Crystal record: Rb2VMnF6 (Fm-3m)

The starting structure is a calculated one from the Alexandria database (agm004486293).

How was it computed?
Structure relaxed by HSE06 in our DFT code. Also run on that structure: PBEsol+SOC (VASP). Relaxed separately: r2SCAN (our DFT code).

Computing times, on virtual CPUs of a shared AMD EPYC server
Method | k-points | One run
HSE06 (our DFT code) | 7×7×7 | 75 s on 12 CPUs
r2SCAN (our DFT code) | 7×7×7 | 58 s on 1 CPU
PBEsol+SOC (VASP) | 7×7×7 | not given
SCAN+rVV10 (VASP) | 7×7×7 | not given
SCAN (VASP) | 7×7×7 | not given
TPSSh (VASP) | 3×3×3 | not given
PBEsol+DMFT (w2dynamics) | 10×10×10 | not given
One run is the wall time to compute the 10-atom cell from scratch, at fixed geometry with those k-points, plus any analysis of its bands, orbitals and charges, which differs between methods. Semilocal runs correct the energies, forces and stresses of TPSSh (VASP) for a coarse k-mesh, and a single run's time leaves them out. DMFT's k-points and times are for primitive cells, which can have fewer atoms, and one run covers its bands and all the iterations of its loop.

The formation energy's elemental references include antiferromagnetic fcc Mn. Bulk Rb2VMnF6 was computed with one antiparallel order, which can lower its symmetry. At its relaxed geometry under PBEsol, the parallel order ends about 55 meV per magnetic atom higher, and no other order was tried.

What does the calculation predict?
Band gap (eV): HSE06 gives 3.55, r2SCAN gives 2.18, PBEsol+SOC gives 1.20
Formation energy (eV/atom): HSE06 gives −3.036, r2SCAN gives −3.054
Spin moment per atom (μB): HSE06 gives 0.20, r2SCAN gives 0.20, PBEsol+SOC gives 0.20
Volume per atom (Å³): HSE06 gives 15.12, r2SCAN gives 14.80
Harmonic-mean electron mass (m_e): r2SCAN gives 0.494

Dynamical mean-field theory (PBEsol+DMFT in w2dynamics; U = 6.8 eV and J = 0.76 eV on Mn d; U = 5.8 eV and J = 0.64 eV on V d; a static U of 12 eV on F p) describes the paramagnet at 600 K. Such results depend on U and J, and a gap is typically 0.6 eV off. The paramagnet is an insulator, whose states are 94% V and Mn d just below the gap and 88% just above. It has a gap of about 5.4 eV and unscreened d moments of up to 4.9 μB.

What is known of its stability?
At 0 K, HSE06 finds no imaginary vibration at the zone centre.

Where are the atoms?
The crystal is cubic (Fm-3m). Its primitive cell in fractional coordinates:
a, b, c = 5.98, 5.98, 5.98 Å; α, β, γ = 60°, 60°, 60°
F 0.7481 0.2519 0.2519
F 0.2519 0.7481 0.7481
F 0.2519 0.7481 0.2519
F 0.7481 0.2519 0.7481
F 0.2519 0.2519 0.7481
F 0.7481 0.7481 0.2519
V 0.5 0.5 0.5
Mn 0 0 0
Rb 0.25 0.25 0.25
Rb 0.75 0.75 0.75